Relaxed structures from a DFT study of interstitial As in WO3 (P21/c)

They can include metastable forms and reference structures, such as a clean host or a free molecule. Learned potentials proposed many of the starting structures, and made any amorphous part.

A periodic cell (AsO48W16, charge +2, net moment 1 μB), relaxed in DD-RSH-CAM:
65
Lattice="0 -10.3897 0 10.5708 0 0.0118 5.0934 -5.1948 7.7434" pbc="T T T"
O 3.97 -6.627 0.045
O 1.138 -8.695 0.084
O 4.043 -1.467 0.067
O 9.257 -1.429 0.062
As 0.753 -6.963 0.27
W 6.441 -9.076 1.692
O 7.77 -5.364 1.655
W 1.145 -3.858 1.699
W 6.475 -3.927 1.705
O 2.432 -10.542 1.786
O 5.059 -10.212 1.825
O 5.122 -5.035 1.803
O 10.353 -5.015 1.802
O 7.721 -10.54 1.897
O 10.33 -10.213 1.869
O 2.498 -5.287 1.912
W 11.8 -9.281 2.015
O 5.439 -7.589 1.995
O 10.789 -7.44 1.966
O 2.777 -2.734 2.02
O 10.718 -2.378 2.008
O 8.082 -7.97 2.052
O 2.754 -7.938 2.075
O 8.064 -2.82 2.07
O 5.473 -2.425 2.104
W 3.928 -1.406 2.051
W 9.051 -11.732 2.198
W 3.811 -6.519 2.209
W 9.043 -6.496 2.207
O 6.513 -9.19 3.837
O 11.767 -9.206 3.844
O 6.598 -4.153 3.793
O 11.786 -4.007 3.845
O 9.181 -11.583 3.909
O 3.801 -11.513 3.865
O 3.945 -6.372 3.923
O 9.051 -6.27 3.905
O 5.053 -13.123 5.514
W 6.482 -3.813 5.49
W 6.621 -9.082 5.553
W 11.89 -3.921 5.568
O 7.677 -12.885 5.683
O 12.96 -12.876 5.729
W 3.796 -11.539 5.732
W 11.711 -8.921 5.725
O 10.218 -7.903 5.661
O 12.934 -7.667 5.709
O 7.656 -7.636 5.709
O 10.305 -13.158 5.766
O 5.238 -10.5 5.829
O 5 -7.961 5.771
O 10.547 -10.506 5.946
O 7.88 -10.315 5.871
O 13.131 -10.277 5.942
O 10.532 -5.32 5.903
O 13.181 -5.134 5.865
O 5.299 -5.303 5.992
W 9.254 -11.734 6.07
W 14.566 -6.508 6.093
W 9.108 -6.369 6.074
O 7.853 -5.071 6.061
O 11.703 -14.191 7.722
O 14.665 -11.997 7.655
O 6.419 -8.982 7.725
O 11.641 -8.86 7.692

A periodic cell (AsO48W16, charge +3), relaxed in r2SCAN:
65
Lattice="0 -10.3897 0 10.5708 0 0.0118 5.0934 -5.1948 7.7434" pbc="T T T"
O 9.328 -6.817 0.056
O 4.036 -6.726 0.096
O 4.096 -1.671 0.106
O 9.321 -1.578 0.075
O 2.286 -10.651 1.622
W 1.274 -4.029 1.647
O 7.677 -10.665 1.681
O 5.022 -10.12 1.707
W 6.743 -9.141 1.684
W 1.172 -8.988 1.692
O 2.328 -5.473 1.707
O 7.58 -5.481 1.672
O 10.209 -4.912 1.699
W 6.708 -3.868 1.694
O 10.257 -10.099 1.753
O 4.87 -4.874 1.921
W 3.843 -11.42 2.07
O 2.856 -8.139 2.102
O 8.113 -2.826 2.115
W 9.356 -11.701 2.198
O 8.178 -8.037 2.156
O 5.541 -7.567 2.181
O 10.786 -7.48 2.192
W 3.987 -6.705 2.158
W 9.183 -6.443 2.19
O 2.895 -2.914 2.175
O 10.806 -2.35 2.202
O 5.332 -2.537 2.398
As 4.159 -3.746 3.217
O 3.822 -11.335 3.83
O 6.534 -9.378 3.8
O 11.853 -9.421 3.79
O 11.779 -4.204 3.818
O 9.161 -11.399 3.909
O 3.811 -6.28 3.87
O 9.136 -6.152 3.903
O 6.618 -4.253 3.855
O 12.935 -12.82 5.544
W 11.913 -9.124 5.524
W 6.45 -8.963 5.513
W 11.731 -3.783 5.534
O 5.003 -13.182 5.556
O 10.224 -13.177 5.61
O 7.66 -12.812 5.615
O 4.927 -7.983 5.553
O 10.244 -8.031 5.572
O 7.629 -7.59 5.594
O 12.901 -7.622 5.606
W 6.668 -3.932 5.602
O 5.355 -10.559 6.024
O 10.639 -10.566 6.023
O 13.256 -10.253 6.025
O 7.945 -10.207 6.049
O 5.329 -5.362 6.004
O 13.218 -5.034 6.043
W 3.986 -11.729 6.06
W 9.132 -11.557 6.096
W 9.284 -6.579 6.096
W 14.41 -6.392 6.097
O 10.637 -5.395 6.06
O 7.988 -5.065 6.11
O 11.758 -13.971 7.721
O 6.367 -13.939 7.712
O 6.41 -8.785 7.7
O 11.667 -8.778 7.733
